Relaxed structures: TaWSe4

In TaWSe4, one Se atom in 16 (next to 3 W) was replaced by P, Sb or I. All runs used one cell of 24 atoms, in which the atoms and the lattice relaxed.

P substituting for Se (next to 3 W) in TaWSe4 (P-6m2), 1 in 16, relaxed in PBE+D3(BJ) (VASP):
{"group": "P3m1", "cell": {"a": 6.708, "c": 12.552}, "sites": [["P", "1a", 0, 0, 0.6215], ["Se", "1a", 0, 0, 0.3674], ["Se", "1c", "2/3", "1/3", 0.1337], ["Se", "1c", "2/3", "1/3", 0.8638], ["Se", "3d", 0.0008, 0.5004, 0.6336], ["Se", "3d", 0.1654, 0.3307, 0.8626], ["Se", "3d", 0.1669, 0.3338, 0.1352], ["Se", "3d", 0.5007, 0.0014, 0.3708], ["Ta", "1a", 0, 0, 0.0003], ["Ta", "3d", 0.0023, 0.5011, 0.9987], ["W", "1c", "2/3", "1/3", 0.5026], ["W", "3d", 0.1641, 0.3282, 0.5028]]}

Sb substituting for Se (next to 3 W) in TaWSe4 (P-6m2), 1 in 16, relaxed in PBE+D3(BJ) (VASP):
{"group": "P3m1", "cell": {"a": 6.728, "c": 12.643}, "sites": [["Sb", "1a", 0, 0, 0.6514], ["Se", "1a", 0, 0, 0.3693], ["Se", "1c", "2/3", "1/3", 0.1345], ["Se", "1c", "2/3", "1/3", 0.8653], ["Se", "3d", 0.0004, 0.5002, 0.6283], ["Se", "3d", 0.1655, 0.3309, 0.8659], ["Se", "3d", 0.167, 0.334, 0.1354], ["Se", "3d", 0.5006, 0.0012, 0.3666], ["Ta", "1a", 0, 0, 0.0019], ["Ta", "3d", 0.0002, 0.5001, 0.9998], ["W", "1c", "2/3", "1/3", 0.4977], ["W", "3d", 0.1675, 0.335, 0.4973]]}

I substituting for Se (next to 3 W) in TaWSe4 (P-6m2), 1 in 16, relaxed in PBE+D3(BJ) (VASP):
{"group": "P3m1", "cell": {"a": 6.725, "c": 12.656}, "sites": [["I", "1a", 0, 0, 0.6484], ["Se", "1a", 0, 0, 0.3693], ["Se", "1c", "2/3", "1/3", 0.1372], ["Se", "1c", "2/3", "1/3", 0.8638], ["Se", "3d", 0.0008, 0.5004, 0.3652], ["Se", "3d", 0.167, 0.3341, 0.1341], ["Se", "3d", 0.1678, 0.3356, 0.8673], ["Se", "3d", 0.5004, 0.0008, 0.6294], ["Ta", "1a", 0, 0, 0.0007], ["Ta", "3d", 0.503, 0.0061, 0.0008], ["W", "1c", "2/3", "1/3", 0.4973], ["W", "3d", 0.1695, 0.339, 0.4976]]}
